Monoclinic TaNb3As2Bi2 from first principles

TaNb3As2Bi2 was built from TaNb3As2P2 (Cm; itself made from NbP by substitution) by replacing P by Bi.

We optimised the atoms and lattice with plane-wave PBEsol in Quantum ESPRESSO, keeping the symmetry. For comparison we relaxed it with the machine-learned potential PET-OMAD-S.

Computing times, on virtual CPUs of a shared server
Method | k-points | One run
PBEsol (Quantum ESPRESSO) | 7×7×4 | 10 min on 8 CPUs
r2SCAN (GPAW) | 7×7×4 | not given
B3LYP (VASP) | 4×4×2 | not given
PET-OMAD-S | n/a | under 1 s on 1 CPU
One run is the wall time to compute the 8-atom cell from scratch, at fixed geometry with those k-points, plus any analysis of its bands, orbitals and charges, which differs between methods.

The crystal is monoclinic (Cm). Its primitive cell in extended XYZ format, in Å:
8
Lattice="0.9743 -3.4541 0 5.4858 3.4118 -0.0337 -1.9612 -0.5532 7.0882" pbc="T T T"
Bi -0.087 -0.025 3.798
Bi 3.113 -0.987 4.676
As 0.878 0.248 0.334
As 4.147 -0.695 1.109
Nb 5.477 1.545 1.566
Nb 2.348 0.662 2.413
Nb -0.914 -2.122 5.578
Ta 1.179 0.333 6.383

Method | Formation energy (eV/atom) | Volume per atom (Å³) | Bulk modulus (GPa)
PBEsol | −0.199 | 19.70 | n/a
PET-OMAD-S | −0.220 | 19.76 | 136

It has no band gap in PBEsol.

At 0 K, PET-OMAD-S finds no imaginary vibration in a supercell of 32 atoms.